Relaxed structures: ZrTi2N3

Films of ZrTi2N3 with (010) faces were cut to different thicknesses. Each has the bulk's composition, and bare surfaces. The in-plane lattice was held at the bulk's, and all atoms relaxed.

ZrTi2N3 (Immm), relaxed in PBEsol (VASP):
{"group": "Immm", "cell": {"a": 3.063, "b": 4.352, "c": 9.198}, "sites": [["N", "2d", 0, 0.5, 0], ["N", "4j", 0, 0.5, 0.3247], ["Ti", "4i", 0, 0, 0.3305], ["Zr", "2a", 0, 0, 0]]}

The (010) surface of ZrTi2N3 (Immm), 4.4 Å film, relaxed in PBEsol (VASP):
12
Lattice="9.1976 0 0 0 3.0625 0 0 0 15.176" pbc="T T F"
N 2.955 0 6.446
N 6.243 0 6.446
Zr 4.599 1.531 6.444
N 0 0 6.581
Ti 1.503 1.531 6.675
Ti 7.694 1.531 6.675
Ti 3.096 0 8.501
Ti 6.102 0 8.501
N 4.599 1.531 8.595
Zr 0 0 8.732
N 1.644 1.531 8.73
N 7.554 1.531 8.73

The (010) surface of ZrTi2N3 (Immm), 6.5 Å film, relaxed in PBEsol (VASP):
18
Lattice="9.1976 0 0 0 3.0625 0 0 0 17.3521" pbc="T T F"
N 0 0 6.428
N 2.974 0 6.453
N 6.223 0 6.453
Zr 4.599 1.531 6.578
Ti 1.523 1.531 6.671
Ti 7.674 1.531 6.671
Zr 0 0 8.676
Ti 3.038 0 8.676
Ti 6.159 0 8.676
N 1.609 1.531 8.676
N 4.599 1.531 8.676
N 7.589 1.531 8.676
Ti 1.523 1.531 10.681
Ti 7.674 1.531 10.681
Zr 4.599 1.531 10.774
N 0 0 10.924
N 2.974 0 10.899
N 6.223 0 10.899

The (010) surface of ZrTi2N3 (Immm), 8.7 Å film, relaxed in PBEsol (VASP):
24
Lattice="9.1976 0 0 0 3.0625 0 0 0 19.5281" pbc="T T F"
N 0 0 6.473
N 2.97 0 6.481
N 6.228 0 6.481
Zr 4.599 1.531 6.533
Ti 1.497 1.531 6.684
Ti 7.701 1.531 6.684
N 4.599 1.531 8.585
Zr 0 0 8.734
Ti 3.031 0 8.709
Ti 6.166 0 8.709
N 1.616 1.531 8.688
N 7.581 1.531 8.688
N 2.983 0 10.84
N 6.215 0 10.84
Ti 1.567 1.531 10.819
Zr 4.599 1.531 10.794
Ti 7.63 1.531 10.819
N 0 0 10.943
Ti 3.102 0 12.844
Ti 6.095 0 12.844
Zr 0 0 12.995
N 1.629 1.531 13.047
N 7.568 1.531 13.047
N 4.599 1.531 13.056
